Computed properties of SrMg2Au2Sn2 (R-3m)

The starting structure is a calculated one from the Alexandria database (agm004549717).

How was it computed?
Structure relaxed by r2SCAN in our DFT code. Relaxed separately: PBEsol (our DFT code) and the machine-learned potential PET-MAD-S 1.6.

Computing times, on virtual CPUs of a shared AMD EPYC server
Method | k-points | One run
r2SCAN (our DFT code) | 9×9×9 | 76 s on 1 CPU
r2SCAN (VASP) | 9×9×9 | not given
PBEsol (our DFT code) | 9×9×9 | 53 s on 1 CPU
rSCAN (VASP) | 9×9×9 | not given
rMS-RPBEl (VASP) | 9×9×9 | not given
HSE06 (our DFT code) | 7×7×7 | 37 s on 8 CPUs
PET-MAD-S 1.6 | n/a | under 1 s on 1 CPU
One run is the wall time to compute the 7-atom cell from scratch, at fixed geometry with those k-points, plus any analysis of its bands, orbitals and charges, which differs between methods.

A machine-learned potential finds that this structure, once disturbed, distorts and gains at least 10 meV per atom. The density of states is a broadened average over interpolated bands, and can be 20% or more from the value at the Fermi level itself.

What does the calculation predict?
Formation energy (eV/atom): r2SCAN gives −0.563, PBEsol gives −0.549, PET-MAD-S 1.6 gives −0.576
Volume per atom (Å³): r2SCAN gives 23.91, PBEsol gives 23.24, PET-MAD-S 1.6 gives 23.82
Bulk modulus (GPa): PET-MAD-S 1.6 gives 52
Density of states at E_F (states/eV per atom): r2SCAN gives 0.22, PBEsol gives 0.25

It has no band gap in r2SCAN. It has none in HSE06 either.

What is known of its stability?
At 0 K, PET-MAD-S 1.6 finds a vibration that is very soft or unstable.

Where are the atoms?
data_SrMg2Au2Sn2
_symmetry_space_group_name_H-M 'R-3m'
_symmetry_Int_Tables_number 166
_cell_length_a 4.656
_cell_length_b 4.656
_cell_length_c 26.743
_cell_angle_alpha 90
_cell_angle_beta 90
_cell_angle_gamma 120
loop_
_atom_site_label
_atom_site_fract_x
_atom_site_fract_y
_atom_site_fract_z
Mg1 0 0 0.1378
Sr1 0 0 0
Sn1 0 0 0.2536
Au1 0 0 0.4394